W6PtAl (Pm-3)

This crystal was derived from Mo6PtAl (Pm-3; itself made from Mo3Al by substitution) by replacing Mo by W.

We optimised the atoms and lattice with plane-wave PBE in VASP, keeping the symmetry. For comparison we relaxed it with the machine-learned potential PET-OMat-S.

Computing times, on virtual CPUs of a shared server
Method | k-points | One run
PBE (VASP) | 7×7×7 | 2.4 min on 1 CPU
r2SCAN+rVV10 (VASP) | 7×7×7 | 4.5 min on 2 CPUs
PET-OMat-S | n/a | under 1 s on 1 CPU
One run is the wall time to compute the 8-atom cell from scratch, at fixed geometry with those k-points, plus any analysis of its bands, orbitals and charges, which differs between methods.

The density of states is a broadened average over interpolated bands, and can be 20% or more from the value at the Fermi level itself.

data_W6PtAl
_symmetry_space_group_name_H-M 'Pm-3'
_symmetry_Int_Tables_number 200
_cell_length_a 5.021
_cell_length_b 5.021
_cell_length_c 5.021
_cell_angle_alpha 90
_cell_angle_beta 90
_cell_angle_gamma 90
loop_
_atom_site_label
_atom_site_fract_x
_atom_site_fract_y
_atom_site_fract_z
Al1 0.5 0.5 0.5
W1 0 0.2534 0.5
Pt1 0 0 0

Property | Method and value
Formation energy (eV/atom) | PBE gives −0.054, PET-OMat-S gives −0.037
Volume per atom (Å³) | PBE gives 15.82, PET-OMat-S gives 15.87
Bulk modulus (GPa) | PET-OMat-S gives 254
Density of states at E_F (states/eV per atom) | PBE gives 0.43

It has no band gap in PBE, and the states at the Fermi level are mainly W d.

At 0 K, PET-OMat-S finds no imaginary vibration in a supercell of 64 atoms.